Relaxed structures: Ti3Al

In Ti3Al, one Ti atom in 18 was replaced by Fe, Sb or Au. All runs used one cell of 24 atoms, in which the atoms and the lattice relaxed.

Ti3Al (P63/mmc), relaxed in vdW-DF3-opt1 (Quantum ESPRESSO):
{"group": "P6_3/mmc", "cell": {"a": 5.686, "c": 4.611}, "sites": [["Al", "2c", "1/3", "2/3", 0.25], ["Ti", "6h", 0.1695, 0.3391, 0.75]]}

Fe substituting for Ti in Ti3Al (P63/mmc), 1 in 18, spin-polarized, relaxed in r2SCAN (our DFT code):
24
Lattice="-2.8751 -4.9395 4.609 5.7504 0 4.6091 -2.8751 4.9395 4.609" pbc="T T T"
Ti -1.449 -0.878 3.473
Ti 1.437 -0.855 3.48
Ti -0.038 1.674 3.454
Ti -1.412 -4.035 5.764
Al -2.869 -1.658 5.752
Fe 0 -1.672 5.761
Al 2.869 -1.658 5.771
Ti -1.418 0.834 5.767
Ti 1.419 0.834 5.755
Ti 4.257 0.837 5.76
Ti -2.865 3.273 5.769
Al 0 3.323 5.761
Ti -1.437 -0.855 8.043
Ti 1.449 -0.878 8.049
Al -0.016 -3.284 8.054
Ti 2.875 -3.316 8.066
Ti -4.257 -0.828 8.066
Al 2.875 1.629 8.066
Al -2.859 1.655 8.078
Ti 0.038 1.674 8.068
Ti 1.382 4.112 8.066
Ti -0.01 -1.667 10.363
Ti 1.493 0.837 10.372
Ti -1.463 0.904 10.367

Fe substituting for Ti in Ti3Al (P63/mmc), 1 in 18, spin-polarized, relaxed in PBEsol (our DFT code):
24
Lattice="-2.8412 -4.8882 4.5741 5.6779 0 4.5713 -2.8412 4.8882 4.5741" pbc="T T T"
Ti -0.036 1.658 3.43
Ti -1.417 -0.87 3.468
Ti 1.404 -0.85 3.469
Ti -1.392 -3.984 5.721
Fe -0.002 -1.683 5.716
Al -2.83 -1.637 5.707
Al 2.826 -1.637 5.726
Ti -1.397 0.818 5.72
Ti 1.393 0.818 5.713
Ti 4.212 0.827 5.717
Ti -2.829 3.244 5.728
Al -0.002 3.296 5.716
Al -0.019 -3.254 7.995
Ti 2.837 -3.278 8.002
Ti -1.408 -0.85 7.964
Ti 1.413 -0.87 7.965
Ti -4.211 -0.814 8
Al -2.826 1.634 8.012
Al 2.837 1.613 8.002
Ti 0.032 1.658 8.003
Ti 1.367 4.074 8.007
Ti -0.016 -1.644 10.279
Ti 1.462 0.827 10.287
Ti -1.453 0.904 10.287

Fe substituting for Ti in Ti3Al (P63/mmc), 1 in 18, spin-polarized, relaxed in r2SCAN+rVV10 (our DFT code):
24
Lattice="-2.8685 -4.9282 4.5986 5.7379 0 4.5992 -2.8685 4.9282 4.5986" pbc="T T T"
Ti -0.037 1.671 3.447
Ti -1.445 -0.877 3.466
Ti 1.433 -0.854 3.474
Al -2.862 -1.654 5.739
Fe 0 -1.671 5.749
Ti 1.416 0.831 5.743
Ti 4.249 0.835 5.748
Al 0 3.317 5.749
Ti -1.41 -4.026 5.752
Al 2.863 -1.654 5.758
Ti -1.415 0.831 5.754
Ti -2.857 3.267 5.756
Al -0.016 -3.277 8.037
Ti 2.869 -3.309 8.048
Ti -1.432 -0.854 8.023
Ti 1.446 -0.877 8.031
Ti -4.248 -0.826 8.047
Al 2.869 1.626 8.048
Ti 0.038 1.671 8.05
Ti 1.38 4.103 8.049
Al -2.852 1.651 8.059
Ti -0.011 -1.662 10.34
Ti 1.49 0.835 10.348
Ti -1.458 0.902 10.344

Sb substituting for Ti in Ti3Al (P63/mmc), 1 in 18, relaxed in r2SCAN (our DFT code):
24
Lattice="-2.9429 -4.9072 4.6423 5.879 0 4.6381 -2.9429 4.9072 4.6423" pbc="T T T"
Ti -1.556 -0.916 3.463
Ti 1.534 -0.869 3.464
Ti -0.04 1.626 3.505
Ti -1.446 -3.988 5.802
Al -3.041 -1.663 5.813
Al 3.035 -1.663 5.789
Sb -0.003 -1.526 5.801
Ti 4.354 0.844 5.819
Ti -1.512 0.885 5.787
Ti 1.507 0.885 5.815
Ti -2.909 3.309 5.82
Al -0.003 3.314 5.801
Al -2.93 1.602 8.039
Ti 2.937 -3.364 8.12
Ti -4.36 -0.858 8.133
Ti -1.54 -0.869 8.138
Ti 1.55 -0.916 8.14
Ti 0.034 1.626 8.097
Al 2.937 1.631 8.12
Ti 1.412 4.049 8.112
Al -0.019 -3.306 8.206
Ti -0.04 -1.599 10.424
Ti 1.52 0.844 10.422
Ti -1.503 0.919 10.443

Sb substituting for Ti in Ti3Al (P63/mmc), 1 in 18, relaxed in PBEsol (our DFT code):
24
Lattice="-2.9082 -4.8726 4.6141 5.8167 0 4.6142 -2.9082 4.8726 4.6141" pbc="T T T"
Ti -1.532 -0.897 3.441
Ti 1.511 -0.855 3.445
Ti -0.037 1.615 3.486
Ti -1.434 -3.974 5.77
Al -3.002 -1.65 5.779
Al 3.002 -1.65 5.757
Sb 0 -1.528 5.768
Ti 4.318 0.834 5.785
Ti -1.488 0.872 5.75
Ti 1.488 0.872 5.785
Ti -2.871 3.286 5.782
Al 0 3.289 5.768
Al -2.894 1.591 7.992
Ti 0.038 1.615 8.05
Ti 2.908 -3.338 8.075
Ti -1.511 -0.855 8.09
Ti 1.532 -0.897 8.095
Ti -4.317 -0.844 8.083
Al 2.908 1.621 8.075
Ti 1.408 4.028 8.066
Al -0.014 -3.282 8.157
Ti -0.037 -1.587 10.367
Ti 1.499 0.834 10.365
Ti -1.474 0.899 10.379

Sb substituting for Ti in Ti3Al (P63/mmc), 1 in 18, relaxed in r2SCAN+rVV10 (our DFT code):
24
Lattice="-2.9359 -4.8965 4.632 5.866 0 4.6285 -2.9359 4.8965 4.632" pbc="T T T"
Ti -1.551 -0.912 3.456
Ti 1.529 -0.866 3.457
Ti -0.039 1.621 3.496
Ti -1.443 -3.98 5.79
Al -3.032 -1.659 5.8
Al 3.027 -1.659 5.777
Sb -0.002 -1.525 5.789
Ti 4.345 0.842 5.805
Ti -1.508 0.883 5.774
Ti 1.503 0.883 5.803
Ti -2.903 3.302 5.807
Al -0.002 3.306 5.789
Al -2.923 1.599 8.023
Ti 2.931 -3.356 8.103
Ti -4.351 -0.855 8.115
Ti -1.534 -0.866 8.12
Ti 1.546 -0.912 8.121
Ti 0.034 1.621 8.081
Al 2.931 1.627 8.103
Ti 1.41 4.042 8.094
Al -0.018 -3.298 8.186
Ti -0.038 -1.595 10.402
Ti 1.516 0.842 10.4
Ti -1.498 0.916 10.42

Au substituting for Ti in Ti3Al (P63/mmc), 1 in 18, relaxed in r2SCAN (our DFT code):
24
Lattice="-2.8809 -4.9769 4.6223 5.7521 0 4.6164 -2.8809 4.9769 4.6223" pbc="T T T"
Ti -1.47 -0.862 3.451
Ti 1.459 -0.834 3.456
Ti -0.06 1.703 3.459
Ti -1.472 -4.124 5.767
Al -2.89 -1.688 5.766
Au -0.004 -1.711 5.775
Al 2.882 -1.688 5.785
Ti 4.234 0.845 5.769
Ti -1.412 0.875 5.776
Ti 1.404 0.875 5.774
Ti -2.864 3.286 5.803
Al -0.004 3.354 5.775
Al -0.034 -3.32 8.083
Ti 2.872 -3.34 8.084
Ti 1.462 -0.862 8.099
Ti -4.266 -0.832 8.079
Ti -1.467 -0.834 8.095
Al 2.872 1.648 8.084
Al -2.855 1.657 8.09
Ti 0.052 1.703 8.092
Ti 1.377 4.145 8.094
Ti -0.025 -1.691 10.371
Ti 1.51 0.845 10.399
Ti -1.417 0.853 10.406

Au substituting for Ti in Ti3Al (P63/mmc), 1 in 18, relaxed in PBEsol (our DFT code):
24
Lattice="-2.853 -4.9343 4.5979 5.6894 0 4.5876 -2.853 4.9343 4.5979" pbc="T T T"
Ti -1.455 -0.845 3.431
Ti 1.441 -0.816 3.43
Ti -0.055 1.682 3.439
Ti -1.464 -4.107 5.729
Al -2.854 -1.673 5.734
Au -0.007 -1.7 5.743
Ti 4.191 0.838 5.735
Ti -1.399 0.865 5.746
Ti 1.385 0.865 5.74
Al -0.007 3.323 5.743
Al 2.84 -1.673 5.752
Ti -2.838 3.263 5.775
Al -0.037 -3.289 8.032
Ti 2.838 -3.319 8.037
Ti -4.227 -0.824 8.032
Al 2.838 1.637 8.037
Ti 0.041 1.682 8.047
Ti -1.455 -0.816 8.056
Ti 1.441 -0.845 8.055
Al -2.83 1.646 8.052
Ti 1.36 4.11 8.052
Ti -0.029 -1.671 10.309
Ti 1.484 0.838 10.339
Ti -1.403 0.828 10.355

Au substituting for Ti in Ti3Al (P63/mmc), 1 in 18, relaxed in vdW-DF3-opt1 (Quantum ESPRESSO):
24
Lattice="-2.8545 -4.932 4.6047 5.6893 0 4.5925 -2.8545 4.932 4.6047" pbc="T T T"
Ti -1.458 -0.843 3.437
Ti 1.444 -0.816 3.433
Ti -0.054 1.68 3.441
Ti -1.466 -4.106 5.737
Al -2.86 -1.671 5.742
Ti 4.189 0.836 5.743
Ti 1.385 0.869 5.748
Au -0.008 -1.699 5.751
Al 2.843 -1.671 5.76
Ti -1.402 0.869 5.754
Ti -2.838 3.264 5.785
Al -0.008 3.322 5.751
Al -0.039 -3.29 8.045
Ti 2.836 -3.32 8.047
Ti -4.23 -0.824 8.045
Al 2.836 1.638 8.047
Ti -1.46 -0.816 8.068
Ti 1.442 -0.843 8.065
Al -2.832 1.642 8.062
Ti 0.038 1.68 8.06
Ti 1.359 4.108 8.062
Ti -0.032 -1.668 10.321
Ti -1.405 0.826 10.369
Ti 1.484 0.836 10.351

Au substituting for Ti in Ti3Al (P63/mmc), 1 in 18, relaxed in r2SCAN+rVV10 (our DFT code):
24
Lattice="-2.8753 -4.9655 4.6117 5.7395 0 4.6049 -2.8753 4.9655 4.6117" pbc="T T T"
Ti -1.467 -0.861 3.445
Ti 1.454 -0.832 3.449
Ti -0.058 1.698 3.451
Ti -1.468 -4.114 5.753
Al -2.883 -1.684 5.752
Au -0.005 -1.707 5.762
Al 2.874 -1.684 5.771
Ti 4.226 0.844 5.755
Ti -1.41 0.871 5.763
Ti 1.401 0.871 5.76
Ti -2.857 3.28 5.789
Al -0.005 3.347 5.762
Al -0.034 -3.313 8.063
Ti 2.865 -3.334 8.064
Ti 1.458 -0.861 8.078
Ti -4.258 -0.83 8.059
Ti -1.463 -0.832 8.075
Al 2.865 1.644 8.064
Al -2.85 1.653 8.072
Ti 0.049 1.698 8.072
Ti 1.374 4.135 8.076
Ti -0.027 -1.686 10.346
Ti 1.504 0.844 10.373
Ti -1.417 0.851 10.382
